Computed properties of Hf6Ti6Al3In (Fmm2)

Hf6Ti6Al3In was modelled from Ti3Al (Pmmn) by making a 1 + 1 superlattice of Ti and Hf (100) planes ({0001} on the underlying hexagonal axes), then replacing 25% of the Al by In in an ordered pattern.

We optimised the atoms and lattice with plane-wave r2SCAN in VASP, keeping the symmetry. For comparison we relaxed it with PBEsol (GPAW) and the machine-learned potential PET-OMAD-S.

Computing times, on virtual CPUs of a shared Intel Xeon server
Method | k-points | One run
r2SCAN (VASP) | 5×5×5 | not given
PBEsol (GPAW) | 5×5×5 | 5.2 min on 8 CPUs
MS-PBEl (VASP) | 5×5×5 | not given
PET-OMAD-S | n/a | under 1 s on 1 CPU
One run is the wall time to compute the 16-atom cell from scratch, at fixed geometry with those k-points, plus any analysis of its bands, orbitals and charges, which differs between methods.

The density of states is a broadened average over interpolated bands, and can be 20% or more from the value at the Fermi level itself. The k-mesh alone can make changes of about 3% in the density of states, so its trend here is hardly resolved.

The crystal is orthorhombic, Fmm2 (No. 42), with a = 9.672 Å, b = 11.674 Å, c = 10.735 Å. Its sites are In 4a (0, 0, 0.6704); Al 4a (0, 0, 0.1667), 8b (1/4, 1/4, 0.3328); Hf 8c (0, 0.2449, 0.1777), 8c (0, 0.3744, 0.4257), 8c (0, 0.1244, 0.4212); Ti 8d (0.246, 0, 0.3183), 16e (0.248, 0.1229, 0.0779).

Formation energy (eV/atom): r2SCAN gives −0.204, PBEsol gives −0.187, PET-OMAD-S gives −0.186
Volume per atom (Å³): r2SCAN gives 18.94, PBEsol gives 18.51, PET-OMAD-S gives 18.50
Bulk modulus (GPa): PET-OMAD-S gives 106
Density of states within 0.4 eV of E_F (states/eV per atom): r2SCAN gives 0.87, PBEsol gives 0.99

It has no band gap in r2SCAN, and the states at the Fermi level are mainly Ti d and Hf d.

At 0 K, PET-OMAD-S finds no imaginary vibration at the zone centre. Its r2SCAN energy of mixing from Hf3Ti3Al2 and Hf3Ti3In2 in the Pmm2 structure is +5 meV/atom.